Relaxed structures: Na2LiAu3C6

In Na2LiAu3C6, every Au atom was replaced by Cu or Ag. Each began in the structure of Na2LiAu3C6, and the atoms and the lattice relaxed within its symmetry.

Na2LiAu3C6 (R32), relaxed in PBEsol (GPAW) (doubtful: two programs disagree under PBEsol):
{"group": "R32", "cell": {"a": 7.206, "c": 15.594}, "sites": [["Au", "9e", 0, 0.364, 0.5], ["C", "18f", 0.0108, 0.3117, 0.9602], ["Li", "3a", 0, 0, 0], ["Na", "6c", 0, 0, 0.3501]]}

Na2LiAu3C6 (R32), relaxed in r2SCAN (VASP) (doubtful: two programs disagree under PBEsol):
{"group": "R32", "cell": {"a": 7.174, "c": 15.539}, "sites": [["Au", "9e", 0, 0.3631, 0.5], ["C", "18f", 0.0107, 0.3115, 0.9603], ["Li", "3a", 0, 0, 0], ["Na", "6c", 0, 0, 0.352]]}

Na2LiAu3C6 (R32), relaxed in BEEF-vdW (VASP):
{"group": "R32", "cell": {"a": 7.342, "c": 15.715}, "sites": [["Au", "9e", 0, 0.3567, 0.5], ["C", "18f", 0.0068, 0.3091, 0.9605], ["Li", "3a", 0, 0, 0], ["Na", "6c", 0, 0, 0.3437]]}

Na2LiAu3C6 (R32), relaxed in LAK (VASP):
{"group": "R32", "cell": {"a": 7.19, "c": 15.637}, "sites": [["Au", "9e", 0, 0.3596, 0.5], ["C", "18f", 0.0092, 0.3122, 0.9604], ["Li", "3a", 0, 0, 0], ["Na", "6c", 0, 0, 0.3492]]}

Na2LiAu3C6 (R32), relaxed in LDA (SIESTA):
{"group": "R32", "cell": {"a": 6.903, "c": 15.499}, "sites": [["Au", "9e", 0, 0.3731, 0.5], ["C", "18f", 0.0165, 0.3143, 0.9596], ["Li", "3a", 0, 0, 0], ["Na", "6c", 0, 0, 0.3605]]}

Na2LiCu3C6 (R32), relaxed in PBEsol (GPAW):
{"group": "R32", "cell": {"a": 7.22, "c": 14.713}, "sites": [["C", "18f", 0.0098, 0.3119, 0.9576], ["Cu", "9e", 0, 0.3647, 0.5], ["Li", "3a", 0, 0, 0], ["Na", "6c", 0, 0, 0.3439]]}

Na2LiAg3C6 (R32), relaxed in PBEsol (GPAW) (doubtful: two programs disagree under PBEsol):
{"group": "R32", "cell": {"a": 7.209, "c": 15.745}, "sites": [["Ag", "9e", 0, 0.3651, 0.5], ["C", "18f", 0.0098, 0.3114, 0.9606], ["Li", "3a", 0, 0, 0], ["Na", "6c", 0, 0, 0.3444]]}

Na2LiAg3C6 (R32), relaxed in BEEF-vdW (VASP):
{"group": "R32", "cell": {"a": 7.336, "c": 16.11}, "sites": [["Ag", "9e", 0, 0.3564, 0.5], ["C", "18f", 0.0056, 0.3091, 0.9613], ["Li", "3a", 0, 0, 0], ["Na", "6c", 0, 0, 0.3385]]}

Na2LiAg3C6 (R32), relaxed in LAK (VASP):
{"group": "R32", "cell": {"a": 7.146, "c": 16.099}, "sites": [["Ag", "9e", 0, 0.3655, 0.5], ["C", "18f", 0.0103, 0.3128, 0.9616], ["Li", "3a", 0, 0, 0], ["Na", "6c", 0, 0, 0.3491]]}

Na2LiAg3C6 (R32), relaxed in LDA (SIESTA):
{"group": "R32", "cell": {"a": 6.938, "c": 15.723}, "sites": [["Ag", "9e", 0, 0.3779, 0.5], ["C", "18f", 0.0156, 0.3131, 0.9601], ["Li", "3a", 0, 0, 0], ["Na", "6c", 0, 0, 0.3522]]}

Na2LiCu3C6 (R32), held on the lattice of Na2LiAu3C6, relaxed in HSE06 (VASP):
{"group": "R32", "cell": {"a": 7.335, "c": 15.577}, "sites": [["C", "18f", 0.0042, 0.3138, 0.9598], ["Cu", "9e", 0, 0.3513, 0.5], ["Li", "3a", 0, 0, 0], ["Na", "6c", 0, 0, 0.3377]]}

Na2LiCu3C6 (R32), held on the lattice of Na2LiAu3C6, relaxed in PBEsol (GPAW):
{"group": "R32", "cell": {"a": 7.205, "c": 15.593}, "sites": [["C", "18f", 0.0049, 0.3147, 0.9593], ["Cu", "9e", 0, 0.3523, 0.5], ["Li", "3a", 0, 0, 0], ["Na", "6c", 0, 0, 0.3395]]}

Na2LiCu3C6 (R32), held on the lattice of Na2LiAu3C6, relaxed in r2SCAN (VASP):
{"group": "R32", "cell": {"a": 7.176, "c": 15.539}, "sites": [["C", "18f", 0.0057, 0.3143, 0.9594], ["Cu", "9e", 0, 0.3544, 0.5], ["Li", "3a", 0, 0, 0], ["Na", "6c", 0, 0, 0.3429]]}
